Crystal record: Zr3TaW8 (P3m1)

Zr3TaW8 was built from TiCr2 (P63/mmc) by replacing Cr by W, then replacing Ti by Ta, then replacing 75% of the Ta by Zr in an ordered pattern.

The geometry is from r2SCAN (500 eV cutoff) under symmetry constraints. Single-point runs followed with r2SCAN+SOC. Values from the hybrid HSE06 and PBEsol follow a separate relaxation.

Computing times, on virtual CPUs of a shared AMD EPYC server
Method | k-points | One run
r2SCAN | 7×7×4 | 1.7 min on 1 CPU
PBEsol | 7×7×4 | 59 s on 1 CPU
r2SCAN+SOC | 7×7×4 | 1.8 min on 2 CPUs
HSE06 | 7×7×4 | 71 s on 8 CPUs
One run is the wall time to compute the 12-atom cell from scratch, at fixed geometry with those k-points, plus any analysis of its bands, orbitals and charges, which differs between methods.

HSE06 tends to make a metal's bands too wide and its moments too large, so a GGA is often nearer to measurement. The density of states is a broadened average over interpolated bands, and can be 20% or more from the value at the Fermi level itself.

The crystal is trigonal (P3m1). Its primitive cell in POSCAR format:
Zr3TaW8
1.0
5.3876 0 0
-2.6938 4.6658 0
0 0 8.6927
Zr Ta W
3 1 8
Direct
0.3333 0.6667 0.0586
0.6667 0.3333 0.5621
0.3333 0.6667 0.4401
0.6667 0.3333 0.9412
0 0 0.9994
0 0 0.5003
0.8305 0.6611 0.247
0.1693 0.3386 0.7524
0.1693 0.8307 0.7524
0.8305 0.1695 0.247
0.3389 0.1695 0.247
0.6614 0.8307 0.7524

Property | r2SCAN | HSE06 | PBEsol | r2SCAN+SOC
Formation energy (eV/atom) | −0.068 | −0.066 | −0.063 | n/a
Volume per atom (Å³) | 18.21 | 18.12 | 17.88 | n/a
Density of states within 0.4 eV of E_F (states/eV per atom) | 0.49 | 0.38 | 0.56 | 0.53

It has no band gap in r2SCAN, and the states at the Fermi level are mainly W d. It has none in HSE06 either.

At 0 K, the machine-learned potential PET-OMat-S finds no imaginary vibration in a supercell of 48 atoms. Its r2SCAN energy of mixing from TaW2 and ZrW2 in the P63/mmc structure is −8 meV/atom.